Relaxed structures: ZnSnSb2

One point defect at a time was put into ZnSnSb2: Sn-on-Zn antisite; Sb-on-Zn antisite. The perfect cell has 32 atoms. Its lattice was held, and the atoms relaxed.

ZnSnSb2 (I-42d), relaxed in LAK (VASP):
{"group": "I-42d", "cell": {"a": 6.447, "c": 12.968}, "sites": [["Sb", "8d", 0.2253, 0.75, 0.125], ["Sn", "4b", 0, 0, 0.5], ["Zn", "4a", 0, 0, 0]]}

A neutral Sn-on-Zn antisite in ZnSnSb2 (I-42d), 32-atom cell, relaxed in PBEsol (VASP):
{"group": "I-4", "cell": {"a": 8.877, "c": 25.237}, "sites": [["Sb", "8g", 0.0139, 0.2655, 0.1883], ["Sb", "8g", 0.0156, 0.265, 0.6885], ["Sb", "8g", 0.0159, 0.769, 0.4373], ["Sb", "8g", 0.017, 0.7449, 0.9323], ["Sn", "2a", 0, 0, 0], ["Sn", "4e", 0, 0, 0.2496], ["Sn", "4f", 0, 0.5, 0.0037], ["Sn", "8g", 0.2442, 0.2487, 0.3733], ["Zn", "2b", 0, 0, 0.5], ["Zn", "2c", 0, 0.5, 0.25], ["Zn", "2d", 0, 0.5, 0.75], ["Zn", "8g", 0.2412, 0.749, 0.3723]]}

A neutral Sb-on-Zn antisite in ZnSnSb2 (I-42d), 32-atom cell, spin-polarized, relaxed in PBEsol (VASP):
{"group": "I-4", "cell": {"a": 8.877, "c": 25.237}, "sites": [["Sb", "2a", 0, 0, 0], ["Sb", "8g", 0.0122, 0.2671, 0.1874], ["Sb", "8g", 0.014, 0.7691, 0.4374], ["Sb", "8g", 0.0167, 0.2625, 0.6899], ["Sb", "8g", 0.0182, 0.7371, 0.9299], ["Sn", "4e", 0, 0, 0.2475], ["Sn", "4f", 0, 0.5, 0.0036], ["Sn", "8g", 0.2442, 0.2453, 0.3728], ["Zn", "2b", 0, 0, 0.5], ["Zn", "2c", 0, 0.5, 0.25], ["Zn", "2d", 0, 0.5, 0.75], ["Zn", "8g", 0.237, 0.7502, 0.3717]]}

A neutral Sb-on-Zn antisite in ZnSnSb2 (I-42d), 32-atom cell, spin-polarized, relaxed in LAK (VASP):
{"group": "I-4", "cell": {"a": 9.117, "c": 25.936}, "sites": [["Sb", "2a", 0, 0, 0], ["Sb", "8g", 0.011, 0.2654, 0.1872], ["Sb", "8g", 0.0131, 0.7658, 0.4377], ["Sb", "8g", 0.0146, 0.2593, 0.6901], ["Sb", "8g", 0.0151, 0.7392, 0.9296], ["Sn", "4e", 0, 0, 0.2471], ["Sn", "4f", 0, 0.5, 0.0016], ["Sn", "8g", 0.2434, 0.2453, 0.3728], ["Zn", "2b", 0, 0, 0.5], ["Zn", "2c", 0, 0.5, 0.25], ["Zn", "2d", 0, 0.5, 0.75], ["Zn", "8g", 0.2385, 0.7509, 0.3718]]}
